Relaxed structures: SbAs

The As and Sb atoms of SbAs were arranged in different patterns on the sites that they share. All patterns used one cell of 8 atoms, and the atoms and the lattice relaxed.

SbAs (Pmma), Pmma order with 67% unlike pairs, relaxed in r2SCAN+D3(BJ) (VASP):
{"group": "Pmma", "cell": {"a": 5.884, "b": 3.982, "c": 4.403}, "sites": [["As", "2e", 0.25, 0, 0.0365], ["Sb", "2f", 0.25, 0.5, 0.4407]]}

SbAs (Pmma), Pmma order with 67% unlike pairs, relaxed in rev-vdW-DF2 (VASP):
{"group": "Pmma", "cell": {"a": 5.926, "b": 4.042, "c": 4.403}, "sites": [["As", "2e", 0.25, 0, 0.0324], ["Sb", "2f", 0.25, 0.5, 0.4431]]}

SbAs (C2/c), relaxed in r2SCAN+D3(BJ) (VASP):
{"group": "C2/c", "cell": {"a": 9.001, "b": 8.012, "c": 7.05, "beta": 123.19}, "sites": [["As", "8f", 0.1666, 0.3693, 0.5122], ["Sb", "8f", 0.1491, 0.1216, 0.0268]]}

SbAs (C2/c), relaxed in rev-vdW-DF2 (VASP):
{"group": "C2/c", "cell": {"a": 8.911, "b": 8.155, "c": 7.135, "beta": 123.67}, "sites": [["As", "8f", 0.1599, 0.3678, 0.5072], ["Sb", "8f", 0.151, 0.1209, 0.0291]]}

SbAs (Pmma), Pmma order with 33% unlike pairs, relaxed in r2SCAN+D3(BJ) (VASP):
{"group": "Pmma", "cell": {"a": 3.962, "b": 5.798, "c": 4.567}, "sites": [["As", "2e", 0.25, 0, 0.3237], ["Sb", "2f", 0.25, 0.5, 0.2218]]}

SbAs (Pmma), Pmma order with 33% unlike pairs, relaxed in rev-vdW-DF2 (VASP):
{"group": "Pmma", "cell": {"a": 4.015, "b": 5.847, "c": 4.586}, "sites": [["As", "2e", 0.25, 0, 0.321], ["Sb", "2f", 0.25, 0.5, 0.2228]]}
